Trigonal Pb3Bi2S6 from first principles

Pb3Bi2S6 was modelled from Sr3Bi2Se6 (R-3m; itself a constructed crystal) by replacing Sr by Pb, then replacing Se by S.

The geometry is from r2SCAN+rVV10 (our DFT code, 500 eV cutoff) under symmetry constraints. Single-point runs followed with the hybrid HSE06 (VASP). Values from rVV10 (our DFT code) follow a separate relaxation.

Computing times, on virtual CPUs of a shared AMD EPYC server
Method | k-points | One run
r2SCAN+rVV10 (our DFT code) | 6×6×6 | 61 s on 1 CPU
rVV10 (our DFT code) | 6×6×6 | 47 s on 1 CPU
SCAN+rVV10 (VASP) | 6×6×6 | not given
r2SCAN+rVV10+SOC (our DFT code) | 6×6×6 | 54 s on 2 CPUs
HSE06 (VASP) | 4×4×4 | not given
DD-r2SCANH+SOC (our DFT code) | 4×4×4 | 1.9 min on 12 CPUs
One run is the wall time to compute the 11-atom cell from scratch, at fixed geometry with those k-points, plus any analysis of its bands, orbitals and charges, which differs between methods. One run of DD-r2SCANH+SOC (our DFT code) leaves out the run for its permittivity.

Spin-orbit coupling is left out of the properties listed below, though the crystal holds Bi and Pb. The formation energy's elemental references include the S8 molecule.

data_Pb3Bi2S6
_symmetry_space_group_name_H-M 'R-3m'
_symmetry_Int_Tables_number 166
_cell_length_a 4.107
_cell_length_b 4.107
_cell_length_c 59.04
_cell_angle_alpha 90
_cell_angle_beta 90
_cell_angle_gamma 120
loop_
_atom_site_label
_atom_site_fract_x
_atom_site_fract_y
_atom_site_fract_z
S1 0 0 0.0893
S2 0 0 0.1898
S3 0 0 0.3631
Pb1 0 0 0
Pb2 0 0 0.2736
Bi1 0 0 0.4537

Property | r2SCAN+rVV10 | HSE06 | rVV10
Band gap (eV) | 0.93 | 1.15 | 0.67
Formation energy (eV/atom) | −0.621 | n/a | −0.605
Volume per atom (Å³) | 26.14 | n/a | 27.09
Bulk modulus (GPa) | n/a | n/a | 45
Harmonic-mean electron mass (m_e) | 0.272 | n/a | 0.237

In r2SCAN+rVV10 the gap is direct; the conduction edge is mainly Pb p, Bi p and S s. Local-orbital LDA in the program CP2K disagrees on the band gap, giving 0.35 eV.

A sample of this composition has been made, with a cell that fits C2/m (Berlepsch et al., 2001).

At 0 K, r2SCAN+rVV10 finds no imaginary vibration at the zone centre.